Relaxed structures: Sc4InAlN6

In Sc4InAlN6, one In atom in 4 was replaced by Sn or Pb. All runs used one cell of 48 atoms, in which the atoms and the lattice relaxed.

Sc4InAlN6 (Pmm2), relaxed in r2SCAN:
{"group": "Pmm2", "cell": {"a": 3.153, "b": 4.492, "c": 9.421}, "sites": [["Al", "1a", 0, 0, 0.337], ["In", "1d", 0.5, 0.5, 0.1691], ["N", "1b", 0, 0.5, 0.338], ["N", "1b", 0, 0.5, 0.6639], ["N", "1b", 0, 0.5, 0.993], ["N", "1c", 0.5, 0, 0.1847], ["N", "1c", 0.5, 0, 0.4897], ["N", "1c", 0.5, 0, 0.835], ["Sc", "1a", 0, 0, 0.0033], ["Sc", "1a", 0, 0, 0.6616], ["Sc", "1d", 0.5, 0.5, 0.4937], ["Sc", "1d", 0.5, 0.5, 0.8309]]}

Sc4InAlN6 (Pmm2), relaxed in PBEsol:
{"group": "Pmm2", "cell": {"a": 3.141, "b": 4.467, "c": 9.373}, "sites": [["Al", "1b", 0, 0.5, 0.3375], ["In", "1c", 0.5, 0, 0.1683], ["N", "1a", 0, 0, 0.3385], ["N", "1a", 0, 0, 0.6637], ["N", "1a", 0, 0, 0.9913], ["N", "1d", 0.5, 0.5, 0.1847], ["N", "1d", 0.5, 0.5, 0.4913], ["N", "1d", 0.5, 0.5, 0.8354], ["Sc", "1b", 0, 0.5, 0.0028], ["Sc", "1b", 0, 0.5, 0.6617], ["Sc", "1c", 0.5, 0, 0.4943], ["Sc", "1c", 0.5, 0, 0.8305]]}

Sc4InAlN6 (Pmm2), relaxed in r2SCAN+rVV10:
{"group": "Pmm2", "cell": {"a": 3.147, "b": 4.483, "c": 9.403}, "sites": [["Al", "1a", 0, 0, 0.3371], ["In", "1d", 0.5, 0.5, 0.1689], ["N", "1b", 0, 0.5, 0.3379], ["N", "1b", 0, 0.5, 0.6639], ["N", "1b", 0, 0.5, 0.993], ["N", "1c", 0.5, 0, 0.1846], ["N", "1c", 0.5, 0, 0.4897], ["N", "1c", 0.5, 0, 0.835], ["Sc", "1a", 0, 0, 0.0035], ["Sc", "1a", 0, 0, 0.6617], ["Sc", "1d", 0.5, 0.5, 0.4938], ["Sc", "1d", 0.5, 0.5, 0.8309]]}

Sn substituting for In in Sc4InAlN6 (Pmm2), 1 in 4, relaxed in r2SCAN:
{"group": "Fmm2", "cell": {"a": 8.974, "b": 12.586, "c": 18.838}, "sites": [["Al", "16e", 0.2488, 0.1258, 0.5439], ["In", "4a", 0, 0, 0.4596], ["In", "8c", 0, 0.2494, 0.4594], ["N", "8b", 0.25, 0.25, 0.1186], ["N", "8b", 0.25, 0.25, 0.293], ["N", "8b", 0.25, 0.25, 0.4675], ["N", "8c", 0, 0.1214, 0.8746], ["N", "8c", 0, 0.122, 0.0418], ["N", "8c", 0, 0.1247, 0.3722], ["N", "8c", 0, 0.1247, 0.5433], ["N", "8c", 0, 0.1255, 0.2065], ["N", "8c", 0, 0.1256, 0.7068], ["N", "8d", 0.2439, 0, 0.9674], ["N", "8d", 0.2498, 0, 0.6192], ["N", "8d", 0.2499, 0, 0.2924], ["Sc", "4a", 0, 0, 0.1239], ["Sc", "4a", 0, 0, 0.2903], ["Sc", "4a", 0, 0, 0.6226], ["Sc", "4a", 0, 0, 0.7898], ["Sc", "8c", 0, 0.2498, 0.1225], ["Sc", "8c", 0, 0.2499, 0.7902], ["Sc", "16e", 0.2488, 0.1254, 0.3756], ["Sc", "16e", 0.2498, 0.1249, 0.706], ["Sn", "4a", 0, 0, 0.9605]]}

Sn substituting for In in Sc4InAlN6 (Pmm2), 1 in 4, relaxed in PBEsol:
{"group": "Fmm2", "cell": {"a": 8.926, "b": 12.539, "c": 18.741}, "sites": [["Al", "16e", 0.2488, 0.1258, 0.5442], ["In", "4a", 0, 0, 0.4592], ["In", "8c", 0, 0.2494, 0.4591], ["N", "8b", 0.25, 0.25, 0.1195], ["N", "8b", 0.25, 0.25, 0.2931], ["N", "8b", 0.25, 0.25, 0.4674], ["N", "8c", 0, 0.1215, 0.8737], ["N", "8c", 0, 0.1222, 0.0422], ["N", "8c", 0, 0.1247, 0.5436], ["N", "8c", 0, 0.1248, 0.3713], ["N", "8c", 0, 0.1255, 0.2064], ["N", "8c", 0, 0.1256, 0.7066], ["N", "8d", 0.2443, 0, 0.9674], ["N", "8d", 0.2498, 0, 0.62], ["N", "8d", 0.2499, 0, 0.2925], ["Sc", "4a", 0, 0, 0.1243], ["Sc", "4a", 0, 0, 0.2902], ["Sc", "4a", 0, 0, 0.6228], ["Sc", "4a", 0, 0, 0.7896], ["Sc", "8c", 0, 0.2497, 0.7902], ["Sc", "8c", 0, 0.2497, 0.1227], ["Sc", "16e", 0.2487, 0.1254, 0.3754], ["Sc", "16e", 0.2498, 0.1249, 0.706], ["Sn", "4a", 0, 0, 0.9601]]}

Sn substituting for In in Sc4InAlN6 (Pmm2), 1 in 4, relaxed in r2SCAN+rVV10:
{"group": "Fmm2", "cell": {"a": 8.955, "b": 12.563, "c": 18.801}, "sites": [["Al", "16e", 0.2487, 0.1258, 0.544], ["In", "4a", 0, 0, 0.4595], ["In", "8c", 0, 0.2494, 0.4594], ["N", "8b", 0.25, 0.25, 0.1187], ["N", "8b", 0.25, 0.25, 0.293], ["N", "8b", 0.25, 0.25, 0.4674], ["N", "8c", 0, 0.1214, 0.8746], ["N", "8c", 0, 0.122, 0.0418], ["N", "8c", 0, 0.1247, 0.3722], ["N", "8c", 0, 0.1247, 0.5433], ["N", "8c", 0, 0.1255, 0.2065], ["N", "8c", 0, 0.1256, 0.7068], ["N", "8d", 0.244, 0, 0.9673], ["N", "8d", 0.2498, 0, 0.6192], ["N", "8d", 0.2499, 0, 0.2924], ["Sc", "4a", 0, 0, 0.124], ["Sc", "4a", 0, 0, 0.2903], ["Sc", "4a", 0, 0, 0.6226], ["Sc", "4a", 0, 0, 0.7898], ["Sc", "8c", 0, 0.2498, 0.1225], ["Sc", "8c", 0, 0.2498, 0.7903], ["Sc", "16e", 0.2488, 0.1254, 0.3757], ["Sc", "16e", 0.2498, 0.1249, 0.706], ["Sn", "4a", 0, 0, 0.9604]]}

Sn substituting for In in Sc4InAlN6 (Pmm2), 1 in 4, relaxed in HSE06:
{"group": "Fmm2", "cell": {"a": 8.95, "b": 12.552, "c": 18.787}, "sites": [["Al", "16e", 0.2488, 0.1258, 0.5439], ["In", "4a", 0, 0, 0.4597], ["In", "8c", 0, 0.2493, 0.4596], ["N", "8b", 0.25, 0.25, 0.1185], ["N", "8b", 0.25, 0.25, 0.2929], ["N", "8b", 0.25, 0.25, 0.4671], ["N", "8c", 0, 0.1213, 0.8747], ["N", "8c", 0, 0.1219, 0.0418], ["N", "8c", 0, 0.1247, 0.5434], ["N", "8c", 0, 0.1247, 0.3722], ["N", "8c", 0, 0.1255, 0.2066], ["N", "8c", 0, 0.1256, 0.7069], ["N", "8d", 0.2438, 0, 0.967], ["N", "8d", 0.2498, 0, 0.619], ["N", "8d", 0.2499, 0, 0.2923], ["Sc", "4a", 0, 0, 0.1238], ["Sc", "4a", 0, 0, 0.2902], ["Sc", "4a", 0, 0, 0.6226], ["Sc", "4a", 0, 0, 0.7898], ["Sc", "8c", 0, 0.2498, 0.1224], ["Sc", "8c", 0, 0.2499, 0.7902], ["Sc", "16e", 0.2488, 0.1254, 0.3759], ["Sc", "16e", 0.2498, 0.1249, 0.7062], ["Sn", "4a", 0, 0, 0.9605]]}

Pb substituting for In in Sc4InAlN6 (Pmm2), 1 in 4, relaxed in r2SCAN:
48
Lattice="-6.3074 4.5165 0 6.3067 4.5155 0 -0.0004 4.516 -9.4413" pbc="T T T"
Sc -3.149 9.018 -9.435
Sc -0.014 9.051 -9.435
Sc 3.16 9.053 -9.437
Sc -0.017 13.532 -9.437
In 1.571 11.292 -7.851
In -1.59 6.769 -7.842
Pb 1.572 6.776 -7.823
In -1.574 11.3 -7.842
N -4.715 9.019 -7.685
N -1.582 9.035 -7.679
N 1.552 9.05 -7.685
N 4.725 9.034 -7.707
N -3.158 6.834 -6.252
N -0.006 11.236 -6.252
Al -0.02 4.565 -6.238
N -0.009 6.614 -6.245
N 3.152 6.938 -6.245
Al -3.135 8.872 -6.242
Al 3.164 8.988 -6.238
Al -0.028 9.197 -6.242
N -1.582 4.519 -4.818
N 1.587 4.508 -4.822
Sc -4.735 6.777 -4.75
N -1.582 9.035 -4.84
N 1.557 9.044 -4.822
Sc -1.575 6.767 -4.748
Sc 1.572 6.776 -4.736
Sc 4.718 6.785 -4.748
N -0.009 2.265 -3.175
Sc -3.162 4.524 -3.187
Sc -0.001 4.513 -3.187
Sc 3.147 4.52 -3.193
N -3.154 6.772 -3.175
N -0.005 6.78 -3.178
N 3.148 6.772 -3.178
Sc -0.003 9.033 -3.193
Sc -1.585 2.261 -1.604
Sc 1.572 2.26 -1.612
N -4.735 4.519 -1.553
N -1.582 4.519 -1.552
N 1.572 4.518 -1.553
N 4.725 4.518 -1.552
Sc -1.578 6.776 -1.604
Sc 1.572 6.776 -1.597
N -0.007 2.262 -0.055
N -3.156 6.775 -0.055
N -0.005 6.778 -0.057
N 3.149 6.775 -0.057

Pb substituting for In in Sc4InAlN6 (Pmm2), 1 in 4, relaxed in PBEsol:
48
Lattice="-6.2866 4.4795 0 6.2862 4.479 0 -0.0002 4.4793 -9.3989" pbc="T T T"
In -1.59 6.717 -7.813
Pb 1.567 6.721 -7.798
In -1.563 11.205 -7.813
In 1.567 11.201 -7.819
N 4.71 8.961 -7.668
N -4.706 8.948 -7.647
N -1.576 8.961 -7.647
N 1.553 8.974 -7.647
Al -0.022 4.502 -6.204
N -0.011 6.618 -6.212
N -3.149 6.756 -6.219
N 3.144 6.825 -6.212
Al -3.128 8.853 -6.206
Al 3.155 8.94 -6.204
Al -0.025 9.069 -6.206
N -0.004 11.166 -6.219
N -1.576 4.482 -4.784
N 1.576 4.476 -4.784
N -1.576 8.961 -4.797
N 1.558 8.967 -4.784
Sc -4.72 6.721 -4.729
Sc -1.573 6.716 -4.724
Sc 1.567 6.721 -4.708
Sc 4.707 6.726 -4.724
N -0.008 2.245 -3.164
Sc -3.151 4.485 -3.174
Sc -0.001 4.478 -3.174
Sc 3.136 4.482 -3.177
N -3.144 6.719 -3.164
N -0.005 6.724 -3.165
N 3.139 6.719 -3.165
Sc -0.003 8.96 -3.177
Sc -1.579 2.242 -1.599
Sc 1.567 2.242 -1.609
Sc -1.574 6.721 -1.599
Sc 1.567 6.721 -1.591
N -4.719 4.482 -1.543
N -1.576 4.482 -1.543
N 1.567 4.482 -1.543
N 4.71 4.481 -1.542
N -0.009 2.244 -0.073
N -3.144 6.72 -0.073
N -0.004 6.722 -0.073
N 3.138 6.72 -0.073
Sc -3.138 4.466 -0.002
Sc -0.015 4.498 -0.002
Sc 3.151 4.499 -0.002
Sc -0.017 8.944 -0.002

Pb substituting for In in Sc4InAlN6 (Pmm2), 1 in 4, relaxed in r2SCAN+rVV10:
48
Lattice="-6.2964 4.5029 0 6.2958 4.502 0 -0.0003 4.5024 -9.4236" pbc="T T T"
Sc -3.144 8.991 -9.416
Sc -0.014 9.023 -9.416
Sc 3.155 9.025 -9.417
Sc -0.017 13.492 -9.417
In -1.589 6.75 -7.828
Pb 1.569 6.756 -7.811
In -1.569 11.265 -7.828
In 1.569 11.258 -7.836
N -4.709 8.993 -7.67
N -1.579 9.007 -7.666
N 1.551 9.022 -7.67
N 4.717 9.007 -7.692
Al -0.021 4.545 -6.225
N -0.009 6.61 -6.234
N -3.153 6.807 -6.24
N 3.148 6.901 -6.234
Al -3.131 8.861 -6.229
Al 3.159 8.967 -6.225
Al -0.027 9.154 -6.229
N -0.005 11.207 -6.24
N -1.579 4.505 -4.81
N 1.583 4.496 -4.813
N -1.579 9.007 -4.829
N 1.556 9.016 -4.813
Sc -1.573 6.748 -4.739
Sc -4.727 6.756 -4.742
Sc 1.569 6.756 -4.727
Sc 4.712 6.764 -4.739
N -0.009 2.258 -3.169
Sc -3.156 4.51 -3.181
Sc -0.001 4.5 -3.181
Sc 3.141 4.506 -3.186
N -3.149 6.752 -3.169
N -0.005 6.759 -3.172
N 3.143 6.753 -3.172
Sc -0.003 9.006 -3.186
Sc -1.582 2.254 -1.601
Sc 1.569 2.254 -1.61
Sc -1.576 6.756 -1.601
Sc 1.569 6.756 -1.594
N -4.727 4.505 -1.549
N -1.579 4.505 -1.549
N 1.569 4.505 -1.549
N 4.717 4.504 -1.549
N -0.008 2.255 -0.056
N -3.15 6.754 -0.056
N -0.005 6.757 -0.057
N 3.143 6.755 -0.057

Pb substituting for In in Sc4InAlN6 (Pmm2), 1 in 4, relaxed in HSE06:
48
Lattice="-6.2893 4.5005 0 6.2884 4.4993 0 -0.0004 4.4999 -9.4174" pbc="T T T"
Sc -3.141 8.986 -9.406
Sc -0.013 9.018 -9.406
Sc 3.149 9.02 -9.407
Sc 6.274 8.984 -9.407
In -1.588 6.746 -7.819
Pb 1.567 6.752 -7.801
In -1.567 11.259 -7.819
In 1.567 11.252 -7.826
N -4.705 8.994 -7.678
N -1.577 9.002 -7.668
N 1.55 9.011 -7.678
N 4.711 9.002 -7.691
Al -0.02 4.547 -6.222
N -0.004 6.614 -6.23
N -3.149 6.806 -6.234
N 3.139 6.89 -6.23
Al -3.129 8.859 -6.225
Al 3.154 8.957 -6.222
Al -0.025 9.145 -6.225
N -0.006 11.198 -6.234
N -1.577 4.502 -4.81
N 1.581 4.494 -4.818
N -1.577 9.002 -4.827
N 1.554 9.01 -4.818
Sc -1.573 6.745 -4.74
Sc -4.722 6.753 -4.741
Sc 1.567 6.752 -4.724
Sc 4.707 6.759 -4.74
N -0.008 2.257 -3.165
Sc -3.151 4.507 -3.175
Sc -0.003 4.497 -3.175
Sc 3.138 4.503 -3.18
N -3.146 6.748 -3.165
N 3.139 6.748 -3.166
N -0.005 6.756 -3.166
Sc -0.004 9.001 -3.18
Sc -1.58 2.252 -1.599
Sc 1.568 2.252 -1.609
N -1.577 4.502 -1.552
N 4.712 4.502 -1.552
Sc -1.574 6.753 -1.599
Sc 1.567 6.752 -1.595
N -4.721 4.502 -1.549
N 1.567 4.503 -1.549
N -0.002 2.253 -0.052
N -3.152 6.752 -0.052
N -0.006 6.753 -0.057
N 3.14 6.751 -0.057
